Relaxed structures: CO2

Films of CO2 with (100) faces were cut to different thicknesses. Each has the bulk's composition, and bare surfaces. The in-plane lattice was held at the bulk's, and all atoms relaxed.

The (100) surface of CO2 (P41212), 4.1 Å film, relaxed in PBE (GPAW):
12
Lattice="4.0704 0 0 0 5.6425 0 0 0 15.8155" pbc="T T F"
O 3.605 0.851 5.307
O 1.855 5.091 5.52
C 3.213 5.425 5.65
O 3.89 4.349 6.133
C 1.176 4.405 6.475
O 1.568 3.859 7.457
O 2.502 1.038 8.359
C 2.895 1.584 9.341
O 0.18 1.528 9.683
C 0.858 2.604 10.166
O 2.215 2.269 10.295
O 0.465 3.672 10.509

The (100) surface of CO2 (P41212), 6.1 Å film, relaxed in PBE (GPAW):
18
Lattice="4.0704 0 0 0 5.6425 0 0 0 17.8535" pbc="T T F"
O 0.92 4.262 5.398
O 3.481 0.986 6.431
C 0.544 3.944 6.478
O 1.134 2.952 7.211
O 3.535 4.446 7.184
C 3.329 0.148 7.257
O 2.849 0.302 8.562
C 1.192 2.775 8.616
O 2.58 2.615 8.866
O 0.545 1.617 8.988
C 3.228 1.457 9.237
O 0.813 3.93 9.291
O 3.17 1.279 10.643
C 1.294 4.084 10.597
O 1.5 5.428 10.67
C 2.579 0.288 11.375
O 1.446 3.246 11.422
O 2.955 5.613 12.455

The (100) surface of CO2 (P41212), 8.2 Å film, relaxed in PBE (GPAW):
24
Lattice="4.0704 0 0 0 5.6425 0 0 0 19.8916" pbc="T T F"
O 1.022 4.301 5.396
O 3.694 1.111 6.411
C 0.649 4.036 6.49
C 3.472 0.279 7.227
O 3.634 4.572 7.166
O 1.244 3.078 7.263
O 2.935 0.459 8.507
C 1.286 2.943 8.678
O 2.677 2.752 8.928
O 0.633 1.782 9.08
C 3.307 1.582 9.232
O 0.948 4.14 9.267
O 3.122 1.319 10.625
C 0.763 4.404 10.659
O 3.437 4.603 10.812
O 1.394 5.574 10.963
C 2.784 0.121 11.214
O 1.136 3.28 11.385
O 2.826 0.256 12.628
O 0.436 1.751 12.725
C 0.598 3.1 12.664
C 3.421 1.214 13.402
O 0.376 3.932 13.481
O 3.048 1.48 14.496
